Computed properties of Au3InBi2 (I4/mmm)

Au3InBi2 was derived from Au3InSb2 (I4/mmm) by replacing Sb by Bi.

How was it computed?
Structure relaxed by r2SCAN in the program VASP. Also run on that structure: the hybrid HSE06 (VASP). Relaxed separately: PBEsol (VASP) and the machine-learned potential SevenNet-0.

Computing times, on virtual CPUs of a shared Intel Xeon server
Method | k-points | One run
r2SCAN (VASP) | 10×10×10 | not given
r2SCAN (GPAW) | 10×10×10 | 13 min on 8 CPUs
PBEsol (VASP) | 10×10×10 | not given
HSE06 (VASP) | 10×10×10 | not given
SevenNet-0 | n/a | under 1 s on 1 CPU
One run is the wall time to compute the 6-atom cell from scratch, at fixed geometry with those k-points, plus any analysis of its bands, orbitals and charges, which differs between methods. HSE06 (VASP) takes its exact exchange from every second k-point along each axis.

A machine-learned potential finds that this structure, once disturbed, distorts and gains at least 50 meV per atom. HSE06 tends to make a metal's bands too wide and its moments too large, so a GGA is often nearer to measurement. The density of states is a broadened average over interpolated bands, and can be 20% or more from the value at the Fermi level itself.

Where are the atoms?
data_Au3InBi2
_symmetry_space_group_name_H-M 'I4/mmm'
_symmetry_Int_Tables_number 139
_cell_length_a 4.133
_cell_length_b 4.133
_cell_length_c 17.452
_cell_angle_alpha 90
_cell_angle_beta 90
_cell_angle_gamma 90
loop_
_atom_site_label
_atom_site_fract_x
_atom_site_fract_y
_atom_site_fract_z
In1 0 0 0.5
Bi1 0 0 0.1643
Au1 0 0 0
Au2 0 0 0.3371

What does the calculation predict?
Property | r2SCAN | HSE06 | PBEsol | SevenNet-0
Formation energy (eV/atom) | −0.043 | n/a | −0.026 | −0.028
Volume per atom (Å³) | 24.84 | n/a | 24.13 | 26.12
Density of states within 0.4 eV of E_F (states/eV per atom) | 0.48 | 0.43 | 0.49 | n/a

It has no band gap in r2SCAN, and the states at the Fermi level are mainly Bi p and Au d. It has none in HSE06 either.

What is known of its stability?
At 0 K, SevenNet-0 finds a vibration that is very soft or unstable.